Computed properties of NbWVSi6 (Fmm2)

NbWVSi6 was built from NbWMoSi6 (Fmm2; itself made from WSi2 by substitution) by replacing Mo by V.

How was it computed?
We optimised the atoms and lattice with plane-wave PBEsol in VASP, keeping the symmetry. For comparison we relaxed it with the machine-learned potential MACE-MPA-0.

Computing times, on virtual CPUs of a shared server
Method | k-points | One run
PBEsol (VASP) | 8×8×8 | 3.5 min on 2 CPUs
revTPSS (VASP) | 8×8×8 | 5 min on 4 CPUs
MACE-MPA-0 | n/a | under 1 s on 1 CPU
One run is the wall time to compute the 9-atom cell from scratch, at fixed geometry with those k-points, plus any analysis of its bands, orbitals and charges, which differs between methods.

The density of states is a broadened average over interpolated bands, and can be 20% or more from the value at the Fermi level itself.

Where are the atoms?
The crystal is orthorhombic (Fmm2). Its primitive cell in extended XYZ format, in Å:
9
Lattice="-2.2523 3.9245 0 -2.3095 -3.934 0 1.1261 -1.9622 6.7732" pbc="T T T"
Si -1.162 -3.276 6.762
Si -1.147 -0.658 6.762
Si -2.299 -1.32 4.552
Si -0.01 -2.614 4.552
Si -3.422 0.644 2.232
Si -1.139 -0.654 2.232
Nb -1.126 1.962 2.252
V -1.126 1.962 6.77
W 0 0 4.525

What does the calculation predict?
Property | PBEsol | MACE-MPA-0
Formation energy (eV/atom) | −0.507 | −0.414
Volume per atom (Å³) | 13.49 | 13.57
Bulk modulus (GPa) | n/a | 225
Density of states at E_F (states/eV per atom) | 0.32 | n/a

It has no band gap in PBEsol, and the states at the Fermi level are mainly V d and Nb d.

What is known of its stability?
At 0 K, MACE-MPA-0 finds no imaginary vibration in a supercell of 72 atoms.